NbNiGe (Pnma)

The starting structure is Materials Project mp-1101995.

Method
VASP relaxed the atoms and the lattice in PBE, with PBE PAW potentials (Ni_pv, Ge_d, Nb_pv), a 520 eV cutoff, Gaussian smearing of 0.1 eV and 4×7×4 k-points along the computed cell's own vectors. The spins are collinear and spin–orbit coupling is left out, so no moment has an orbital part. An atom's moment is the part within a sphere round it, so the atoms' moments needn't add up to the cell's.

Computing times, on virtual CPUs of a shared server
Method | k-points | Work | Runs | Total CPU time
PBE (VASP) | 4×7×4 | 1 cell of 12 atoms, relaxed | 6 | 4.6 h
A total includes any relaxation, mostly from another method's geometry, and further runs for band edges, spin states, other properties or references, whose cells and meshes can differ.

The PBE formation energy is against the pure elements, each relaxed by the same method, and has no fitted corrections. In a test on known compounds, such values lay typically 0.05 eV per atom from measured enthalpies, and over 0.18 in one case of ten. It doesn't show whether the crystal is stable against other compounds.

Results
Net spin moment of the 12-atom cell: PBE gives 0.00 μB
Formation energy: PBE gives −0.498 eV/atom
Volume: PBE gives 14.46 Å³ per atom

In PBE the state given has no atom with a moment of 0.1 μB or more, and no gap or one of under 0.1 eV. Its spins started with sizes of 1.5 μB on Ni. The crystal was first relaxed from a start with parallel spins, and two other patterns of signs were then tried at that geometry. Both ended with much the same moments as the first. An order that wasn't tried may lie lower. The relaxation kept the symmetry of the atoms and their starting spins. Any distortions of under 0.02 Å were then averaged out.

Structure
The crystal is orthorhombic (Pnma). Its 12-atom cell in JSON:
{"lattice_angstrom": [[6.3308, 0.0, 0.0], [0.0, 3.7849, 0.0], [0.0, 0.0, 7.2403]], "species": ["Ni", "Ni", "Ni", "Ni", "Ge", "Ge", "Ge", "Ge", "Nb", "Nb", "Nb", "Nb"], "fractional": [[0.1577, 0.25, 0.5688], [0.6577, 0.25, 0.9312], [0.8423, 0.75, 0.4312], [0.3423, 0.75, 0.0688], [0.7802, 0.25, 0.6171], [0.2802, 0.25, 0.8829], [0.2198, 0.75, 0.3829], [0.7198, 0.75, 0.1171], [0.0186, 0.25, 0.1765], [0.5186, 0.25, 0.3235], [0.9814, 0.75, 0.8235], [0.4814, 0.75, 0.6765]]}

Spin moments in μB, in the same order of atoms:
PBE: 0.00 0.00 0.00 0.00 0.00 0.00 0.00 0.00 0.00 0.00 0.00 0.00